Ga4BAs5 (I-4m2)

Ga4BAs5 was built from Ga4BP5 (I-4m2; itself made from GaP by substitution) by replacing P by As.

Method
We optimised the atoms and lattice with plane-wave r2SCAN in our DFT code, keeping the symmetry. We then ran the hybrid HSE06 (VASP) on the result. For comparison we relaxed it with PBEsol (our DFT code).

Computing times, on virtual CPUs of a shared AMD EPYC server
Method | k-points | One run
r2SCAN (our DFT code) | 7×7×7 | 2.4 min on 1 CPU
PBEsol (our DFT code) | 7×7×7 | 79 s on 1 CPU
MGGAC (VASP) | 7×7×7 | not given
HSE06 (VASP) | 4×4×4 | not given
HSEsol (VASP) | 4×4×4 | not given
One run is the wall time to compute the 10-atom cell from scratch, at fixed geometry with those k-points, plus any analysis of its bands, orbitals and charges, which differs between methods.

Structure
The crystal is tetragonal (I-4m2). Its primitive cell in POSCAR format:
Ga4BAs5
1.0
0 -3.8661 0
-3.8661 0 0
1.933 -1.933 -13.9134
B As Ga
1 5 4
Direct
0 0 0
0.1452 0.3548 0.7096
0.5402 0.9598 0.9196
0.9598 0.5402 0.0804
0.3548 0.1452 0.2904
0.75 0.75 0.5
0.8024 0.1976 0.3952
0.1976 0.8024 0.6048
0.593 0.407 0.814
0.407 0.593 0.186

Properties
Band gap (eV): r2SCAN gives 0.79, HSE06 gives 1.27, PBEsol gives 0.44
Formation energy (eV/atom): r2SCAN gives −0.272, PBEsol gives −0.148
Volume per atom (Å³): r2SCAN gives 20.80, PBEsol gives 20.65
Bulk modulus (GPa): PBEsol gives 78

In r2SCAN the gap is direct; the valence edge is mainly As p. mBJ in the program VASP has no result, as it failed a test of convergence.

Stability
At 0 K, r2SCAN finds no imaginary vibration at the zone centre.